Relaxed structures: Ag2CuAl

In Ag2CuAl, every Ag atom was replaced by Ir or Pt. Each began in the structure of Ag2CuAl, and the atoms and the lattice relaxed within its symmetry.

Ag2CuAl (P4mm), relaxed in TM (VASP):
{"group": "P4mm", "cell": {"a": 2.979, "c": 6.68}, "sites": [["Ag", "1a", 0, 0, 0.519], ["Ag", "1b", 0.5, 0.5, 0.2267], ["Al", "1b", 0.5, 0.5, 0.7778], ["Cu", "1a", 0, 0, 0.9766]]}

Ag2CuAl (P4mm), relaxed in BLYP (SIESTA):
{"group": "P4mm", "cell": {"a": 3.089, "c": 7.012}, "sites": [["Ag", "1a", 0, 0, 0.5187], ["Ag", "1b", 0.5, 0.5, 0.2245], ["Al", "1b", 0.5, 0.5, 0.7804], ["Cu", "1a", 0, 0, 0.9764]]}

Ir2CuAl (P4mm), unstable to distortion according to a learned potential, relaxed in TM (VASP):
{"group": "P4mm", "cell": {"a": 2.879, "c": 6.318}, "sites": [["Al", "1b", 0.5, 0.5, 0.7642], ["Cu", "1a", 0, 0, 0.9833], ["Ir", "1a", 0, 0, 0.5233], ["Ir", "1b", 0.5, 0.5, 0.2292]]}

Ir2CuAl (P4mm), unstable to distortion according to a learned potential, relaxed in BLYP (SIESTA):
{"group": "P4mm", "cell": {"a": 2.998, "c": 6.359}, "sites": [["Al", "1b", 0.5, 0.5, 0.7607], ["Cu", "1a", 0, 0, 0.9861], ["Ir", "1a", 0, 0, 0.5262], ["Ir", "1b", 0.5, 0.5, 0.227]]}

Pt2CuAl (P4mm), unstable to distortion according to a learned potential, relaxed in PBEsol (our DFT code):
{"group": "P4mm", "cell": {"a": 3.204, "c": 5.448}, "sites": [["Al", "1b", 0.5, 0.5, 0.7522], ["Cu", "1a", 0, 0, 0.0033], ["Pt", "1a", 0, 0, 0.5267], ["Pt", "1b", 0.5, 0.5, 0.2178]]}

Pt2CuAl (P4mm), unstable to distortion according to a learned potential, relaxed in BLYP (SIESTA):
{"group": "P4mm", "cell": {"a": 3.364, "c": 5.495}, "sites": [["Al", "1b", 0.5, 0.5, 0.7429], ["Cu", "1a", 0, 0, 0.0141], ["Pt", "1a", 0, 0, 0.5333], ["Pt", "1b", 0.5, 0.5, 0.2097]]}

Ir2CuAl (P4mm), held on the lattice of Ag2CuAl, relaxed in r2SCAN (our DFT code):
{"group": "P4mm", "cell": {"a": 2.997, "c": 6.738}, "sites": [["Al", "1b", 0.5, 0.5, 0.7487], ["Cu", "1a", 0, 0, 0.9961], ["Ir", "1a", 0, 0, 0.5209], ["Ir", "1b", 0.5, 0.5, 0.2343]]}

Ir2CuAl (P4mm), held on the lattice of Ag2CuAl, relaxed in PBEsol (our DFT code):
{"group": "P4mm", "cell": {"a": 2.993, "c": 6.611}, "sites": [["Al", "1b", 0.5, 0.5, 0.7527], ["Cu", "1a", 0, 0, 0.9948], ["Ir", "1a", 0, 0, 0.5194], ["Ir", "1b", 0.5, 0.5, 0.2331]]}

Ir2CuAl (P4mm), held on the lattice of Ag2CuAl, relaxed in BLYP (SIESTA):
{"group": "P4mm", "cell": {"a": 3.089, "c": 7.015}, "sites": [["Al", "1b", 0.5, 0.5, 0.7358], ["Cu", "1a", 0, 0, 0.0036], ["Ir", "1a", 0, 0, 0.5232], ["Ir", "1b", 0.5, 0.5, 0.2375]]}
